Relaxed structures: Ta2CrMn3

In Ta2CrMn3, a fraction x of the Mn atoms was replaced by Co. Every composition used one cell of 6 atoms with 3 of these sites, and the atoms and the lattice relaxed.

Ta2CrMn3 (R-3m), spin-polarized, relaxed in PBEsol (our DFT code):
{"group": "R-3m", "cell": {"a": 4.831, "c": 11.527}, "sites": [["Cr", "3a", 0, 0, 0], ["Mn", "9d", 0, 0.5, 0.5], ["Ta", "6c", 0, 0, 0.3743]]}

Ta2CrMn3 (R-3m), spin-polarized, relaxed in vdW-DF-cx (VASP):
{"group": "R-3m", "cell": {"a": 4.841, "c": 11.512}, "sites": [["Cr", "3a", 0, 0, 0], ["Mn", "9d", 0, 0.5, 0.5], ["Ta", "6c", 0, 0, 0.3742]]}

Ta2CrMn3 (R-3m), spin-polarized, relaxed in vdW-DF2 (VASP):
{"group": "R-3m", "cell": {"a": 4.979, "c": 11.83}, "sites": [["Cr", "3a", 0, 0, 0], ["Mn", "9d", 0, 0.5, 0.5], ["Ta", "6c", 0, 0, 0.374]]}

Ta2CrMn2Co (C2/m), relaxed in vdW-DF-cx (VASP):
{"group": "C2/m", "cell": {"a": 8.03, "b": 4.72, "c": 4.811, "beta": 122.93}, "sites": [["Co", "2c", 0, 0, 0.5], ["Cr", "2a", 0, 0, 0], ["Mn", "4e", 0.25, 0.25, 0], ["Ta", "4i", 0.1224, 0.5, 0.3652]]}

Ta2CrMn2Co (C2/m), relaxed in vdW-DF2 (VASP):
{"group": "C2/m", "cell": {"a": 8.256, "b": 4.851, "c": 4.948, "beta": 122.87}, "sites": [["Co", "2c", 0, 0, 0.5], ["Cr", "2a", 0, 0, 0], ["Mn", "4e", 0.25, 0.25, 0], ["Ta", "4i", 0.1221, 0.5, 0.3636]]}

Ta2CrMn2Co (C2/m), relaxed in HSE06 (our DFT code):
{"group": "C2/m", "cell": {"a": 7.886, "b": 4.716, "c": 4.855, "beta": 121.66}, "sites": [["Co", "2c", 0, 0, 0.5], ["Cr", "2a", 0, 0, 0], ["Mn", "4e", 0.25, 0.25, 0], ["Ta", "4i", 0.1173, 0.5, 0.3501]]}

Ta2CrMnCo2 (C2/m), spin-polarized, relaxed in r2SCAN (our DFT code) (doubtful):
{"group": "C2/m", "cell": {"a": 8.298, "b": 4.897, "c": 4.722, "beta": 124.28}, "sites": [["Co", "4f", 0.25, 0.25, 0.5], ["Cr", "2a", 0, 0, 0], ["Mn", "2c", 0, 0, 0.5], ["Ta", "4i", 0.1261, 0.5, 0.8753]]}

Ta2CrCo3 (R-3m), relaxed in vdW-DF2 (VASP):
{"group": "R-3m", "cell": {"a": 4.925, "c": 11.704}, "sites": [["Co", "9d", 0, 0.5, 0.5], ["Cr", "3a", 0, 0, 0], ["Ta", "6c", 0, 0, 0.3741]]}
